Relaxed structures from a DFT study of Pt on Si's site in Si3N4 (P63/m)

They can include metastable forms and reference structures, such as a clean host or a free molecule. Learned potentials proposed many of the starting structures, and made any amorphous part.

A periodic cell (N48PtSi35), relaxed in r2SCAN:
84
Lattice="3.8028 -6.5866 5.8122 -7.6055 0 5.8122 -3.8028 -6.5866 -5.8122" pbc="T T T"
N -2.754 -8.786 -2.184
N -2.398 -4.543 -2.169
Si -4.042 -4.018 -2.171
N -6.322 -6.456 -2.116
N -1.034 -11.261 -0.846
N -1.513 -6.731 -0.764
Si -3.543 -9.322 -0.744
N -5.108 -8.554 -0.697
N -9.046 -6.768 -0.718
Si -6.257 -5.465 -0.708
Si -1.587 -5.003 -0.734
N -4.825 -4.482 -0.695
N -1.39 -1.98 -0.744
N 0.128 -8.385 0.602
N -2.565 -8.919 0.729
N -7.591 -8.766 0.731
Si -5.991 -8.11 0.737
Si -8.986 -7.719 0.726
Si -1.378 -7.583 0.703
N -2.413 -4.581 0.736
Si -4.027 -3.942 0.734
N -3.818 -2.233 0.71
Si -2.228 -1.565 0.724
Pt -0.467 -10.176 0.767
N -6.214 -6.396 0.753
Si -2.492 -12.144 2.21
Si -5.409 -11.662 2.177
N -3.809 -11.015 2.165
Si -3.553 -9.325 2.194
N -5.112 -8.543 2.171
N -9.036 -6.763 2.173
N -1.478 -6.76 2.196
Si -6.239 -5.437 2.191
Si 1.398 -5.402 2.194
Si -9.226 -5.018 2.176
Si -1.591 -5.026 2.192
N -7.605 -4.388 2.191
N -4.823 -4.434 2.191
N 0.006 -4.38 2.187
Si -7.371 -2.68 2.185
Si 0.221 -2.666 2.174
N -1.372 -1.977 2.188
N -1.014 -11.378 2.327
N -6.208 -11.161 3.619
Si -7.81 -10.517 3.645
N -0.033 -8.855 3.555
N -2.742 -8.826 3.624
Si 1.569 -8.153 3.597
Si -5.987 -8.099 3.635
Si -1.381 -7.764 3.621
Si -8.985 -7.719 3.616
N -6.209 -6.376 3.646
N 1.304 -6.438 3.586
N -2.424 -4.592 3.642
Si -4.014 -3.905 3.627
N -6.568 -2.178 3.637
N -3.799 -2.202 3.636
Si -5.174 -1.14 3.644
N -7.597 -8.775 3.652
Si -2.201 -1.555 3.66
Si -5.431 -11.614 5.097
N -3.809 -10.986 5.094
Si -3.556 -9.286 5.083
N -5.087 -8.492 5.058
N -1.429 -6.814 5.073
Si 1.32 -5.54 5.075
Si -6.201 -5.386 5.076
Si -1.61 -5.084 5.088
N -7.593 -4.371 5.095
N -4.812 -4.372 5.074
N -0.012 -4.427 5.092
Si -7.392 -2.653 5.082
N -6.194 -11.052 6.544
N -2.765 -8.787 6.54
Si -5.837 -7.964 6.508
Si -1.376 -7.756 6.537
N 1.292 -6.457 6.538
N -6.062 -6.27 6.536
N -2.439 -4.623 6.537
Si -4.015 -3.898 6.54
N -6.582 -2.165 6.536
N -5.128 -8.511 7.979
N -1.424 -6.8 7.988
N -4.814 -4.383 7.999

A periodic cell (N48PtSi35, atomic moments summing to 1.6 μB), relaxed in r2SCAN:
84
Lattice="3.8028 -6.5866 5.8122 -7.6055 0 5.8122 -3.8028 -6.5866 -5.8122" pbc="T T T"
N -2.762 -8.777 -2.183
N -2.389 -4.548 -2.154
N -6.311 -6.447 -2.118
Si -4.017 -3.98 -2.118
N -1.091 -11.147 -0.966
N -1.499 -6.743 -0.75
Si -3.547 -9.322 -0.743
N -5.11 -8.55 -0.699
N -9.041 -6.774 -0.725
Si -6.247 -5.456 -0.703
Si -1.58 -5.014 -0.718
N -4.823 -4.46 -0.665
N -1.38 -1.97 -0.742
N 0.086 -8.459 0.619
N -2.589 -8.931 0.736
N -7.589 -8.766 0.714
Si -5.99 -8.107 0.734
Si -8.982 -7.72 0.725
Si -1.388 -7.619 0.712
N -2.409 -4.578 0.743
N -3.805 -2.212 0.721
Si -2.213 -1.538 0.722
Pt -0.434 -10.305 0.813
N -6.21 -6.393 0.752
Si -4.016 -3.925 0.751
Si -2.494 -12.121 2.218
Si -5.41 -11.662 2.169
N -3.815 -11.01 2.168
Si -3.56 -9.318 2.196
N -5.117 -8.541 2.171
N -9.028 -6.771 2.18
N -1.485 -6.766 2.194
Si -6.229 -5.436 2.19
Si 1.398 -5.409 2.179
Si -9.208 -5.035 2.198
Si -1.586 -5.032 2.195
N -7.598 -4.389 2.192
N -4.82 -4.425 2.193
N 0.009 -4.38 2.185
Si -7.373 -2.679 2.185
Si 0.223 -2.665 2.174
N -1.367 -1.966 2.186
N -1.034 -11.313 2.427
N -6.213 -11.165 3.608
Si -7.812 -10.499 3.58
N -7.593 -8.769 3.62
N -2.752 -8.818 3.63
N -0.025 -8.832 3.591
Si -5.99 -8.099 3.631
Si 1.572 -8.143 3.602
Si -1.383 -7.76 3.626
Si -8.984 -7.727 3.623
N -6.203 -6.377 3.642
N 1.309 -6.435 3.578
N -2.422 -4.592 3.64
Si -4.012 -3.907 3.626
N -6.567 -2.178 3.634
N -3.794 -2.204 3.635
Si -5.17 -1.146 3.638
Si -2.197 -1.55 3.658
Si 1.331 -5.5 5.045
Si -5.426 -11.628 5.08
N -3.811 -10.985 5.096
Si -3.566 -9.281 5.088
N -5.113 -8.514 5.066
N -1.43 -6.81 5.077
Si -6.203 -5.397 5.074
Si -1.611 -5.083 5.086
N -7.589 -4.374 5.097
N -4.812 -4.384 5.064
N -0.022 -4.424 5.088
Si -7.388 -2.655 5.083
N -2.766 -8.782 6.541
Si -5.885 -8.007 6.519
Si -1.376 -7.752 6.536
N 1.35 -6.414 6.529
N -6.108 -6.308 6.525
N -2.436 -4.619 6.529
Si -4.011 -3.897 6.511
N -6.579 -2.162 6.536
N -6.199 -11.127 6.554
N -4.815 -4.388 7.944
N -5.14 -8.532 7.981
N -1.417 -6.798 7.986

A periodic cell (N48PtSi35, charge +2), relaxed in r2SCAN:
84
Lattice="3.8028 -6.5866 5.8122 -7.6055 0 5.8122 -3.8028 -6.5866 -5.8122" pbc="T T T"
N -2.759 -8.798 -2.181
N -2.404 -4.571 -2.157
N -6.244 -6.414 -2.148
Si -3.999 -3.954 -2.103
N -1.035 -11.196 -0.886
Si -3.573 -9.31 -0.752
N -5.121 -8.54 -0.702
N -9.036 -6.782 -0.722
N -1.483 -6.755 -0.744
Si -6.241 -5.449 -0.702
Si -1.584 -5.017 -0.712
N -4.83 -4.445 -0.685
N -1.381 -1.976 -0.735
Pt -0.411 -10.303 0.735
N -2.602 -8.941 0.73
N -7.596 -8.776 0.736
N 0.041 -8.515 0.698
Si -6.002 -8.108 0.732
Si -8.986 -7.736 0.726
Si -1.457 -7.598 0.725
N -6.215 -6.392 0.741
N -2.424 -4.593 0.74
N -3.809 -2.213 0.716
Si -2.216 -1.552 0.727
Si -4.023 -3.922 0.753
Si -2.524 -12.108 2.195
Si -5.416 -11.671 2.156
N -3.824 -11.002 2.166
Si -3.58 -9.31 2.204
N -5.129 -8.54 2.17
N -9.04 -6.781 2.179
N -1.483 -6.764 2.201
Si -6.232 -5.44 2.184
Si 1.371 -5.412 2.179
Si -9.198 -5.056 2.216
Si -1.603 -5.023 2.198
N -7.611 -4.392 2.182
N -4.834 -4.417 2.194
N -0.005 -4.385 2.185
Si -7.37 -2.682 2.187
Si 0.219 -2.671 2.171
N -1.367 -1.971 2.185
N -1.027 -11.232 2.341
N -6.212 -11.181 3.605
Si -7.789 -10.512 3.56
N -2.758 -8.815 3.632
N -0.02 -8.818 3.569
Si -5.994 -8.098 3.626
Si 1.587 -8.141 3.62
Si -1.393 -7.755 3.634
Si -8.996 -7.738 3.625
N -6.221 -6.385 3.636
N 1.34 -6.417 3.6
N -2.435 -4.591 3.642
Si -4.024 -3.903 3.634
N -6.574 -2.18 3.635
N -3.795 -2.192 3.647
Si -2.193 -1.548 3.648
Si -5.18 -1.152 3.636
N -7.601 -8.786 3.664
Si -5.402 -11.651 5.051
N -3.813 -10.987 5.09
Si -3.569 -9.28 5.089
N -5.137 -8.533 5.072
N -1.413 -6.807 5.079
Si 1.28 -5.515 5.07
Si -6.222 -5.405 5.065
Si -1.627 -5.082 5.084
N -7.599 -4.378 5.092
N -4.827 -4.399 5.074
N -0.028 -4.416 5.092
Si -7.388 -2.66 5.085
N -6.208 -11.125 6.54
N -2.776 -8.776 6.539
Si -5.855 -8.015 6.529
Si -1.377 -7.754 6.538
N 1.349 -6.419 6.536
N -6.166 -6.339 6.527
N -2.447 -4.626 6.53
Si -4.021 -3.904 6.516
N -6.581 -2.173 6.537
N -5.148 -8.541 7.989
N -1.402 -6.8 7.987
N -4.827 -4.415 7.962

A periodic cell (N48PtSi35, charge -2), relaxed in r2SCAN:
84
Lattice="3.8028 -6.5866 5.8122 -7.6055 0 5.8122 -3.8028 -6.5866 -5.8122" pbc="T T T"
N -2.792 -8.722 -2.187
N -2.336 -4.526 -2.16
N -6.438 -6.482 -2.092
N -1.211 -10.977 -0.962
N -1.491 -6.729 -0.754
Si -3.543 -9.304 -0.731
N -5.138 -8.554 -0.712
N -9.055 -6.762 -0.722
Si -6.229 -5.445 -0.725
Si -1.57 -5.014 -0.722
N -4.796 -4.462 -0.716
N -1.374 -1.955 -0.743
N 0.097 -8.468 0.517
N -7.597 -8.751 0.693
N -2.695 -8.809 0.739
Si -5.996 -8.097 0.728
Si -8.986 -7.7 0.729
Si -1.35 -7.66 0.696
N -6.195 -6.38 0.747
N -2.394 -4.567 0.738
Si -4.008 -3.929 0.708
N -3.813 -2.213 0.722
Si -2.228 -1.527 0.708
Pt -0.353 -10.357 1.084
Si -2.515 -12.168 2.215
Si -5.416 -11.638 2.188
N -3.808 -10.997 2.173
Si -3.57 -9.288 2.176
N -5.145 -8.545 2.176
N -9.001 -6.759 2.182
N -1.454 -6.766 2.187
Si -6.204 -5.428 2.188
Si 1.419 -5.391 2.189
Si -9.157 -5.017 2.194
Si -1.575 -5.041 2.187
N -7.547 -4.372 2.217
N -4.791 -4.437 2.168
N 0.014 -4.364 2.192
Si -7.376 -2.659 2.182
Si 0.21 -2.643 2.182
N -1.386 -1.954 2.18
N -0.971 -11.649 2.48
N -6.233 -11.16 3.633
Si -0.186 -10.592 3.555
Si -7.851 -10.473 3.634
N -2.748 -8.804 3.614
N -7.597 -8.749 3.582
Si -6.002 -8.096 3.64
Si 1.565 -8.127 3.598
Si -1.371 -7.751 3.622
Si -8.982 -7.712 3.627
N -6.182 -6.366 3.644
N 1.318 -6.42 3.581
N -2.423 -4.599 3.633
Si -4.008 -3.915 3.608
N -6.57 -2.158 3.637
N -3.814 -2.217 3.616
Si -5.165 -1.13 3.643
N -0.022 -8.813 3.654
Si -2.224 -1.554 3.658
Si 1.351 -5.443 5.041
Si -5.414 -11.603 5.107
N -3.787 -10.971 5.079
Si -3.56 -9.268 5.077
N -5.092 -8.49 5.059
N -1.456 -6.798 5.078
Si -6.194 -5.392 5.083
Si -1.615 -5.072 5.09
N -7.575 -4.361 5.109
N -4.804 -4.375 5.056
N -0.048 -4.406 5.094
Si -7.387 -2.642 5.085
N -2.761 -8.774 6.538
Si -5.933 -8.011 6.505
Si -1.374 -7.741 6.534
N 1.285 -6.422 6.498
N -6.085 -6.287 6.533
N -2.44 -4.609 6.537
Si -4.011 -3.882 6.515
N -6.586 -2.144 6.544
N -6.082 -11.088 6.576
N -4.804 -4.362 7.945
N -5.136 -8.509 7.978
N -1.428 -6.784 7.986

A periodic cell (N48PtSi35, charge -2, atomic moments summing to 1.6 μB), relaxed in r2SCAN:
84
Lattice="3.8028 -6.5866 5.8122 -7.6055 0 5.8122 -3.8028 -6.5866 -5.8122" pbc="T T T"
N -2.796 -8.718 -2.185
N -2.329 -4.517 -2.161
N -6.409 -6.47 -2.106
Si -3.977 -3.98 -2.131
N -1.149 -10.998 -0.994
N -1.476 -6.724 -0.754
Si -3.579 -9.264 -0.734
N -5.178 -8.565 -0.727
N -9.025 -6.788 -0.741
Si -6.216 -5.444 -0.723
Si -1.559 -5.012 -0.723
N -1.374 -1.95 -0.741
N -4.787 -4.454 -0.646
N 0.027 -8.511 0.582
N -7.603 -8.761 0.695
N -2.799 -8.707 0.716
Si -6.008 -8.098 0.726
Si -8.984 -7.703 0.725
Si -1.389 -7.663 0.703
N -6.197 -6.382 0.747
N -2.38 -4.561 0.746
N -3.803 -2.201 0.731
Si -2.218 -1.51 0.712
Si -3.99 -3.92 0.756
Pt -0.479 -10.492 0.939
Si -2.478 -12.105 2.228
Si -5.391 -11.64 2.175
N -3.797 -10.974 2.158
Si -3.582 -9.26 2.165
N -5.17 -8.55 2.178
N -8.993 -6.775 2.189
N -1.454 -6.756 2.192
Si -6.208 -5.429 2.189
Si 1.419 -5.404 2.179
Si -9.164 -5.035 2.175
Si -1.563 -5.038 2.193
N -7.553 -4.374 2.211
N -4.788 -4.443 2.192
N 0.026 -4.363 2.192
Si -7.39 -2.663 2.174
Si 0.214 -2.642 2.18
N -1.383 -1.954 2.179
N -0.983 -11.504 2.592
N -6.203 -11.17 3.617
Si -7.804 -10.476 3.594
N -7.596 -8.754 3.587
N -2.765 -8.776 3.613
N -0.019 -8.814 3.643
Si -6.007 -8.097 3.639
Si 1.569 -8.123 3.599
Si -8.981 -7.716 3.636
Si -1.373 -7.746 3.616
N -6.184 -6.369 3.645
N 1.335 -6.411 3.589
N -2.408 -4.592 3.639
Si -4 -3.923 3.624
N -6.582 -2.155 3.627
N -3.819 -2.226 3.606
Si -2.237 -1.548 3.645
Si -5.168 -1.143 3.627
Si 1.366 -5.431 5.047
Si -5.379 -11.633 5.091
N -3.765 -10.969 5.057
Si -3.574 -9.264 5.072
N -5.127 -8.515 5.069
N -1.431 -6.795 5.076
Si -6.196 -5.405 5.088
Si -1.591 -5.067 5.088
N -7.567 -4.359 5.111
N -4.798 -4.394 5.063
N -0.023 -4.385 5.091
Si -7.388 -2.64 5.081
N -6.072 -11.185 6.54
N -2.77 -8.765 6.532
Si -5.995 -8.055 6.511
Si -1.376 -7.742 6.53
N 1.333 -6.394 6.517
N -6.11 -6.316 6.532
N -2.424 -4.607 6.53
Si -4 -3.892 6.509
N -6.588 -2.14 6.539
N -4.793 -4.383 7.934
N -5.159 -8.53 7.973
N -1.415 -6.785 7.977

A periodic cell (N48PtSi35, charge -4), relaxed in r2SCAN:
84
Lattice="3.8028 -6.5866 5.8122 -7.6055 0 5.8122 -3.8028 -6.5866 -5.8122" pbc="T T T"
N -2.893 -8.518 -2.257
N -2.363 -4.59 -2.169
N -6.254 -6.455 -2.129
N -1.801 -10.41 -1.208
Si -3.348 -9.431 -0.773
N -5.12 -8.633 -0.725
N -8.977 -6.8 -0.749
N -1.398 -6.766 -0.723
Si -6.184 -5.457 -0.725
Si -1.564 -5.064 -0.718
N -4.756 -4.477 -0.695
N -1.373 -1.978 -0.713
Pt -0.395 -11.015 0.145
N -7.572 -8.778 0.705
N -2.787 -8.704 0.746
Si -5.946 -8.142 0.705
Si -1.326 -7.755 0.741
Si -8.942 -7.715 0.723
N -6.157 -6.403 0.745
Si -3.982 -3.956 0.735
N -3.815 -2.247 0.725
Si -2.243 -1.533 0.735
N 0.043 -8.648 0.758
N -2.378 -4.607 0.752
Si -2.419 -12.056 2.218
Si -5.38 -11.657 2.167
N -3.797 -10.994 2.168
Si -3.558 -9.284 2.159
N -5.149 -8.562 2.191
N -8.928 -6.776 2.175
N -1.412 -6.773 2.213
Si -6.193 -5.45 2.196
Si 1.453 -5.387 2.239
Si -9.148 -5.055 2.174
Si -1.547 -5.061 2.21
N -7.54 -4.389 2.232
N -4.786 -4.441 2.189
N 0.039 -4.351 2.222
Si -7.382 -2.677 2.191
Si 0.209 -2.614 2.172
N -1.412 -2.016 2.165
N -1.067 -11.127 2.347
N -6.159 -11.158 3.589
Si -0.195 -10.549 3.602
N -2.774 -8.775 3.628
N -7.576 -8.725 3.596
Si -5.992 -8.108 3.644
Si 1.592 -8.105 3.634
Si -1.369 -7.771 3.626
Si -8.972 -7.715 3.628
N -2.441 -4.644 3.642
Si -4.002 -3.92 3.639
N -6.564 -2.175 3.642
N -3.79 -2.22 3.617
Si -5.152 -1.158 3.629
N 0.012 -8.807 3.666
N -6.141 -6.368 3.664
N 1.426 -6.39 3.656
Si -2.173 -1.567 3.672
Si -7.83 -10.454 3.773
Si -5.372 -11.639 5.073
N -3.736 -10.987 5.062
Si -3.578 -9.275 5.082
N -5.133 -8.524 5.097
N -1.47 -6.846 5.088
Si -6.188 -5.418 5.122
Si 1.401 -5.394 5.133
Si -1.647 -5.122 5.108
N -7.575 -4.376 5.118
N -4.808 -4.377 5.093
Si -7.384 -2.655 5.093
N -0.12 -4.487 5.176
N -6.02 -11.205 6.549
N -2.769 -8.794 6.549
Si -1.37 -7.771 6.539
N -2.471 -4.677 6.546
N -6.569 -2.139 6.53
Si -6.03 -8.093 6.557
N 1.246 -6.452 6.59
N -6.091 -6.321 6.575
Si -4 -3.906 6.571
N -5.134 -8.53 8.012
N -1.42 -6.814 7.983
N -4.759 -4.392 8.01

A periodic cell (N48PtSi35, charge -3, atomic moments summing to 0.7 μB), relaxed in r2SCAN:
84
Lattice="3.8028 -6.5866 5.8122 -7.6055 0 5.8122 -3.8028 -6.5866 -5.8122" pbc="T T T"
N -2.865 -8.581 -2.241
N -2.36 -4.588 -2.162
N -6.237 -6.447 -2.149
N -1.781 -10.536 -1.086
Si -3.383 -9.43 -0.765
N -5.122 -8.625 -0.731
N -8.984 -6.788 -0.738
N -1.404 -6.77 -0.722
Si -6.163 -5.455 -0.733
Si -1.565 -5.062 -0.711
N -4.746 -4.46 -0.682
N -1.359 -1.975 -0.723
Pt -0.238 -10.814 0.253
N -7.579 -8.778 0.712
N -2.796 -8.716 0.742
N 0.029 -8.689 0.709
Si -5.953 -8.142 0.701
Si -1.355 -7.756 0.729
Si -8.945 -7.714 0.728
N -6.15 -6.402 0.738
Si -3.972 -3.932 0.742
N -3.793 -2.214 0.723
Si -2.214 -1.511 0.72
N -2.379 -4.606 0.754
N -3.812 -10.999 2.146
Si -2.409 -12.029 2.216
Si -5.397 -11.666 2.166
Si -3.573 -9.286 2.16
N -5.166 -8.578 2.187
N -8.947 -6.774 2.181
N -1.389 -6.788 2.197
Si -6.173 -5.452 2.191
Si 1.436 -5.402 2.22
Si -1.559 -5.071 2.206
Si -9.11 -5.05 2.205
N -4.79 -4.417 2.183
N 0.028 -4.365 2.222
Si -7.369 -2.681 2.193
Si 0.213 -2.63 2.172
N -1.397 -1.996 2.158
N -7.511 -4.391 2.259
N -1.085 -11.072 2.367
N -6.185 -11.194 3.601
Si -0.188 -10.542 3.622
N -2.781 -8.764 3.62
N -7.597 -8.738 3.608
Si -6.003 -8.119 3.638
Si 1.598 -8.123 3.629
Si -1.367 -7.778 3.619
Si -8.981 -7.718 3.628
N 1.404 -6.407 3.643
N -2.478 -4.673 3.626
Si -4.021 -3.912 3.642
N -6.559 -2.167 3.643
N -3.786 -2.215 3.627
Si -5.147 -1.151 3.635
N 0.017 -8.806 3.658
N -6.137 -6.381 3.654
Si -2.17 -1.562 3.664
Si -7.834 -10.463 3.805
N -3.71 -10.985 5.031
Si -5.339 -11.624 5.075
Si -3.57 -9.275 5.074
N -5.137 -8.545 5.085
N -1.46 -6.848 5.084
Si -6.198 -5.432 5.111
Si 1.228 -5.418 5.071
Si -1.719 -5.136 5.101
N -0.199 -4.471 5.134
N -7.576 -4.383 5.123
N -4.823 -4.38 5.101
Si -7.372 -2.664 5.092
N -2.768 -8.792 6.544
Si -6.01 -8.119 6.543
Si -1.375 -7.774 6.539
N 1.368 -6.388 6.532
N -6.566 -2.144 6.534
N -5.908 -11.126 6.572
N -6.129 -6.355 6.566
N -2.505 -4.695 6.554
Si -4.025 -3.902 6.585
N -5.131 -8.536 8.006
N -1.399 -6.815 7.979
N -4.787 -4.39 8.03

A periodic cell (N48PtSi35, charge -1, atomic moments summing to 0.8 μB), relaxed in r2SCAN:
84
Lattice="3.8028 -6.5866 5.8122 -7.6055 0 5.8122 -3.8028 -6.5866 -5.8122" pbc="T T T"
N -2.764 -8.774 -2.185
N -2.379 -4.526 -2.161
Si -4.034 -4.024 -2.157
N -6.366 -6.473 -2.098
N -1.095 -11.143 -0.932
N -1.548 -6.725 -0.767
Si -3.532 -9.327 -0.736
N -5.107 -8.557 -0.696
N -9.054 -6.769 -0.72
Si -6.26 -5.466 -0.703
Si -1.588 -5.005 -0.727
N -4.824 -4.482 -0.673
N -1.386 -1.974 -0.748
N 0.119 -8.377 0.476
N -2.584 -8.913 0.743
N -7.59 -8.763 0.707
Si -5.988 -8.11 0.738
Si -8.985 -7.715 0.727
Si -1.352 -7.611 0.689
N -2.405 -4.57 0.744
Si -4.02 -3.937 0.741
N -3.813 -2.224 0.715
Si -2.223 -1.548 0.718
N -6.212 -6.397 0.761
Pt -0.459 -10.223 0.896
Si -2.488 -12.151 2.223
Si -5.408 -11.656 2.182
N -3.807 -11.016 2.172
Si -3.551 -9.321 2.192
N -5.113 -8.544 2.174
N -9.028 -6.765 2.177
N -1.477 -6.767 2.186
Si -6.233 -5.436 2.197
Si 1.414 -5.405 2.191
Si -9.216 -5.022 2.184
Si -1.581 -5.037 2.193
N -7.594 -4.386 2.2
N -4.815 -4.436 2.192
N 0.013 -4.381 2.189
Si -7.379 -2.676 2.182
Si 0.219 -2.666 2.178
N -1.374 -1.971 2.187
N -1.002 -11.455 2.421
N -6.214 -11.156 3.619
Si -7.823 -10.492 3.623
N -0.033 -8.853 3.578
N -7.595 -8.762 3.597
N -2.738 -8.83 3.625
Si 1.563 -8.152 3.588
Si -5.991 -8.101 3.64
Si -1.378 -7.764 3.614
Si -8.985 -7.718 3.621
N 1.302 -6.442 3.581
N -2.42 -4.597 3.641
Si -4.01 -3.912 3.625
N -6.571 -2.176 3.636
N -3.801 -2.212 3.629
Si -5.171 -1.141 3.644
N -6.201 -6.374 3.651
Si -2.204 -1.559 3.664
Si -5.445 -11.61 5.108
N -3.813 -10.987 5.1
Si -3.557 -9.287 5.083
N -5.08 -8.495 5.055
N -1.436 -6.816 5.072
Si 1.353 -5.502 5.057
Si -6.198 -5.392 5.084
Si -1.604 -5.086 5.088
N -7.589 -4.373 5.102
N -4.809 -4.375 5.066
N -0.018 -4.429 5.092
Si -7.392 -2.654 5.083
N -2.76 -8.79 6.541
Si -5.889 -7.988 6.494
Si -1.376 -7.753 6.536
N 1.313 -6.438 6.527
N -6.058 -6.278 6.536
N -2.434 -4.621 6.534
Si -4.009 -3.896 6.525
N -6.584 -2.161 6.538
N -6.195 -11.093 6.566
N -5.138 -8.521 7.969
N -1.426 -6.798 7.987
N -4.809 -4.374 7.965

A periodic cell (N48PtSi35, charge -1, atomic moments summing to 2.4 μB), relaxed in r2SCAN:
84
Lattice="3.8028 -6.5866 5.8122 -7.6055 0 5.8122 -3.8028 -6.5866 -5.8122" pbc="T T T"
N -2.788 -8.755 -2.173
N -2.371 -4.56 -2.172
N -6.305 -6.443 -2.134
Si -3.999 -3.971 -2.127
N -1.095 -11.178 -0.991
Si -3.589 -9.277 -0.727
N -5.175 -8.57 -0.72
N -8.999 -6.806 -0.742
N -1.471 -6.744 -0.747
Si -6.209 -5.454 -0.718
Si -1.571 -5.024 -0.726
N -4.783 -4.472 -0.662
N -1.382 -1.96 -0.742
Pt -0.356 -10.389 0.737
N -7.601 -8.778 0.714
N -2.784 -8.744 0.727
N 0.031 -8.457 0.726
Si -6.01 -8.111 0.732
Si -8.979 -7.725 0.727
Si -1.436 -7.634 0.73
N -6.196 -6.394 0.744
N -2.388 -4.572 0.74
N -3.804 -2.209 0.725
Si -2.216 -1.521 0.719
Si -3.994 -3.926 0.75
Si -2.48 -12.078 2.215
Si -5.401 -11.657 2.168
N -3.818 -10.985 2.151
Si -3.593 -9.275 2.181
N -5.178 -8.564 2.186
N -8.988 -6.804 2.199
N -1.489 -6.75 2.21
Si -6.204 -5.444 2.189
Si 1.401 -5.411 2.177
Si -9.157 -5.069 2.188
Si -1.577 -5.031 2.197
N -7.558 -4.392 2.216
N -4.794 -4.441 2.189
N 0.016 -4.372 2.187
Si -7.382 -2.68 2.182
Si 0.216 -2.656 2.18
N -1.376 -1.964 2.179
N -1.066 -11.233 2.444
N -6.195 -11.189 3.619
Si -7.798 -10.526 3.589
N -7.605 -8.794 3.65
N -2.783 -8.772 3.625
N -0.027 -8.825 3.629
Si -6.013 -8.115 3.646
Si 1.562 -8.139 3.603
Si -1.385 -7.751 3.626
Si -8.983 -7.744 3.646
N -6.19 -6.387 3.645
N 1.29 -6.435 3.574
N -2.414 -4.585 3.643
Si -4.003 -3.914 3.623
N -6.578 -2.169 3.632
N -3.806 -2.214 3.607
Si -2.22 -1.545 3.642
Si -5.171 -1.157 3.625
Si 1.321 -5.486 5.04
Si -5.357 -11.661 5.076
N -3.759 -10.982 5.055
Si -3.579 -9.274 5.081
N -5.147 -8.539 5.086
N -1.424 -6.802 5.082
Si -6.201 -5.404 5.076
Si -1.603 -5.074 5.088
N -7.581 -4.369 5.101
N -4.81 -4.387 5.058
N -0.025 -4.399 5.092
Si -7.393 -2.649 5.083
N -6.059 -11.238 6.538
N -2.772 -8.777 6.537
Si -5.949 -8.025 6.534
Si -1.377 -7.751 6.534
N 1.348 -6.398 6.531
N -6.099 -6.308 6.524
N -2.439 -4.625 6.53
Si -4.01 -3.905 6.511
N -6.589 -2.15 6.539
N -4.807 -4.396 7.942
N -5.151 -8.542 7.984
N -1.413 -6.797 7.981

A periodic cell (N48PtSi35, charge +1, atomic moments summing to 0.8 μB), relaxed in r2SCAN:
84
Lattice="3.8028 -6.5866 5.8122 -7.6055 0 5.8122 -3.8028 -6.5866 -5.8122" pbc="T T T"
N -2.756 -8.786 -2.184
N -2.403 -4.554 -2.163
N -6.281 -6.431 -2.131
Si -4.022 -3.979 -2.132
N -1.04 -11.211 -0.869
Si -3.557 -9.314 -0.75
N -1.496 -6.739 -0.752
N -5.113 -8.544 -0.699
N -9.04 -6.769 -0.722
Si -6.249 -5.454 -0.705
Si -1.587 -5.006 -0.723
N -4.829 -4.456 -0.688
N -1.386 -1.974 -0.739
N -2.576 -8.932 0.729
N -7.592 -8.764 0.733
N 0.085 -8.452 0.654
Si -5.995 -8.103 0.734
Si -8.985 -7.72 0.725
Si -1.415 -7.588 0.715
N -6.214 -6.389 0.748
N -2.419 -4.583 0.739
Si -4.026 -3.928 0.745
N -3.813 -2.218 0.712
Si -2.221 -1.553 0.726
Pt -0.443 -10.242 0.759
Si -2.511 -12.12 2.205
Si -5.415 -11.663 2.166
N -3.82 -11.005 2.165
Si -3.565 -9.316 2.201
N -5.118 -8.536 2.17
N -9.038 -6.766 2.176
N -1.48 -6.758 2.198
Si -6.236 -5.432 2.187
Si 1.386 -5.403 2.186
Si -9.215 -5.032 2.193
Si -1.596 -5.019 2.196
N -7.61 -4.386 2.186
N -4.829 -4.419 2.193
N 0.002 -4.379 2.186
Si -7.37 -2.677 2.186
Si 0.22 -2.664 2.171
N -1.369 -1.97 2.187
N -1.032 -11.288 2.342
N -6.212 -11.167 3.613
Si -7.799 -10.506 3.599
N -2.751 -8.816 3.63
N -0.026 -8.831 3.561
Si -5.988 -8.092 3.63
Si 1.578 -8.141 3.609
Si -1.387 -7.755 3.628
Si -8.989 -7.723 3.62
N -6.213 -6.374 3.641
N 1.326 -6.422 3.595
N -2.43 -4.587 3.642
Si -4.02 -3.899 3.631
N -6.571 -2.174 3.636
N -3.796 -2.193 3.642
Si -5.175 -1.143 3.64
N -7.597 -8.774 3.657
Si -2.196 -1.547 3.655
Si -5.417 -11.627 5.076
N -3.812 -10.982 5.093
Si -3.564 -9.279 5.088
N -5.114 -8.508 5.067
N -1.421 -6.806 5.077
Si 1.302 -5.52 5.072
Si -6.211 -5.39 5.071
Si -1.62 -5.079 5.085
N -7.597 -4.37 5.093
N -4.821 -4.378 5.074
N -0.021 -4.419 5.092
Si -7.389 -2.652 5.084
N -6.206 -11.084 6.54
N -2.771 -8.776 6.54
Si -5.848 -7.985 6.521
Si -1.377 -7.751 6.538
N 1.329 -6.431 6.538
N -6.115 -6.3 6.531
N -2.445 -4.621 6.533
Si -4.018 -3.894 6.527
N -6.581 -2.163 6.537
N -5.138 -8.523 7.985
N -1.413 -6.796 7.988
N -4.822 -4.391 7.979
